Relaxed structures: W2Co3Ag3

Hydrostatic pressure was applied to W2Co3Ag3. The atoms and the lattice relaxed at each pressure.

W2Co3Ag3 (Amm2), relaxed in PBEsol (GPAW):
{"group": "Amm2", "cell": {"a": 4.331, "b": 5.348, "c": 9.704}, "sites": [["Ag", "2b", 0.5, 0, 0.1527], ["Ag", "4d", 0, 0.2457, 0.5758], ["Co", "2a", 0, 0, 0.8313], ["Co", "4e", 0.5, 0.23, 0.4059], ["W", "2a", 0, 0, 0.3335], ["W", "2b", 0.5, 0, 0.7191]]}

W2Co3Ag3 (Amm2), relaxed in LDA (VASP):
{"group": "Amm2", "cell": {"a": 4.303, "b": 5.3, "c": 9.612}, "sites": [["Ag", "2b", 0.5, 0, 0.1513], ["Ag", "4d", 0, 0.2458, 0.5757], ["Co", "2a", 0, 0, 0.8315], ["Co", "4e", 0.5, 0.2285, 0.4062], ["W", "2a", 0, 0, 0.3332], ["W", "2b", 0.5, 0, 0.7202]]}

W2Co3Ag3 (Amm2), relaxed in MS1 (VASP):
{"group": "Amm2", "cell": {"a": 4.325, "b": 5.343, "c": 9.768}, "sites": [["Ag", "2b", 0.5, 0, 0.1533], ["Ag", "4d", 0, 0.2454, 0.5749], ["Co", "2a", 0, 0, 0.831], ["Co", "4e", 0.5, 0.2299, 0.4056], ["W", "2a", 0, 0, 0.3337], ["W", "2b", 0.5, 0, 0.721]]}

W2Co3Ag3 (Amm2), at 2.5 GPa, relaxed in r2SCAN (VASP):
{"group": "Amm2", "cell": {"a": 4.315, "b": 5.334, "c": 9.886}, "sites": [["Ag", "2b", 0.5, 0, 0.1496], ["Ag", "4d", 0, 0.2448, 0.5742], ["Co", "2a", 0, 0, 0.8325], ["Co", "4e", 0.5, 0.2285, 0.4052], ["W", "2a", 0, 0, 0.333], ["W", "2b", 0.5, 0, 0.7261]]}

W2Co3Ag3 (Amm2), at 2.5 GPa, relaxed in PBEsol (GPAW):
{"group": "Amm2", "cell": {"a": 4.322, "b": 5.332, "c": 9.619}, "sites": [["Ag", "2b", 0.5, 0, 0.1528], ["Ag", "4d", 0, 0.2459, 0.5762], ["Co", "2a", 0, 0, 0.8311], ["Co", "4e", 0.5, 0.2302, 0.4065], ["W", "2a", 0, 0, 0.3335], ["W", "2b", 0.5, 0, 0.7172]]}

W2Co3Ag3 (Amm2), at 2.5 GPa, relaxed in MS1 (VASP):
{"group": "Amm2", "cell": {"a": 4.318, "b": 5.33, "c": 9.671}, "sites": [["Ag", "2b", 0.5, 0, 0.1532], ["Ag", "4d", 0, 0.2456, 0.5755], ["Co", "2a", 0, 0, 0.8309], ["Co", "4e", 0.5, 0.2299, 0.4062], ["W", "2a", 0, 0, 0.3337], ["W", "2b", 0.5, 0, 0.719]]}

W2Co3Ag3 (Amm2), at 5 GPa, relaxed in r2SCAN (VASP):
{"group": "Amm2", "cell": {"a": 4.312, "b": 5.322, "c": 9.774}, "sites": [["Ag", "2b", 0.5, 0, 0.1495], ["Ag", "4d", 0, 0.245, 0.5748], ["Co", "2a", 0, 0, 0.8323], ["Co", "4e", 0.5, 0.2283, 0.4058], ["W", "2a", 0, 0, 0.333], ["W", "2b", 0.5, 0, 0.724]]}

W2Co3Ag3 (Amm2), at 5 GPa, relaxed in PBEsol (GPAW):
{"group": "Amm2", "cell": {"a": 4.313, "b": 5.317, "c": 9.549}, "sites": [["Ag", "2b", 0.5, 0, 0.153], ["Ag", "4d", 0, 0.2462, 0.5764], ["Co", "2a", 0, 0, 0.831], ["Co", "4e", 0.5, 0.2304, 0.407], ["W", "2a", 0, 0, 0.3336], ["W", "2b", 0.5, 0, 0.7156]]}

W2Co3Ag3 (Amm2), at 5 GPa, relaxed in MS1 (VASP):
{"group": "Amm2", "cell": {"a": 4.31, "b": 5.315, "c": 9.591}, "sites": [["Ag", "2b", 0.5, 0, 0.1531], ["Ag", "4d", 0, 0.2458, 0.5759], ["Co", "2a", 0, 0, 0.8309], ["Co", "4e", 0.5, 0.23, 0.4067], ["W", "2a", 0, 0, 0.3337], ["W", "2b", 0.5, 0, 0.7173]]}

W2Co3Ag3 (Amm2), at 7.5 GPa, relaxed in r2SCAN (VASP) (doubtful):
{"group": "Amm2", "cell": {"a": 4.307, "b": 5.31, "c": 9.681}, "sites": [["Ag", "2b", 0.5, 0, 0.1495], ["Ag", "4d", 0, 0.2453, 0.5753], ["Co", "2a", 0, 0, 0.8321], ["Co", "4e", 0.5, 0.2283, 0.4063], ["W", "2a", 0, 0, 0.333], ["W", "2b", 0.5, 0, 0.7222]]}

W2Co3Ag3 (Amm2), at 7.5 GPa, relaxed in PBEsol (GPAW):
{"group": "Amm2", "cell": {"a": 4.303, "b": 5.305, "c": 9.481}, "sites": [["Ag", "2b", 0.5, 0, 0.1531], ["Ag", "4d", 0, 0.2464, 0.5767], ["Co", "2a", 0, 0, 0.831], ["Co", "4e", 0.5, 0.2306, 0.4075], ["W", "2a", 0, 0, 0.3337], ["W", "2b", 0.5, 0, 0.7139]]}

W2Co3Ag3 (Amm2), at 7.5 GPa, relaxed in LDA (VASP):
{"group": "Amm2", "cell": {"a": 4.277, "b": 5.262, "c": 9.406}, "sites": [["Ag", "2b", 0.5, 0, 0.1516], ["Ag", "4d", 0, 0.2465, 0.5765], ["Co", "2a", 0, 0, 0.8313], ["Co", "4e", 0.5, 0.2292, 0.4076], ["W", "2a", 0, 0, 0.3334], ["W", "2b", 0.5, 0, 0.7154]]}

W2Co3Ag3 (Amm2), at 7.5 GPa, relaxed in MS1 (VASP):
{"group": "Amm2", "cell": {"a": 4.301, "b": 5.303, "c": 9.518}, "sites": [["Ag", "2b", 0.5, 0, 0.1532], ["Ag", "4d", 0, 0.2461, 0.5762], ["Co", "2a", 0, 0, 0.8308], ["Co", "4e", 0.5, 0.2303, 0.4072], ["W", "2a", 0, 0, 0.3338], ["W", "2b", 0.5, 0, 0.7156]]}
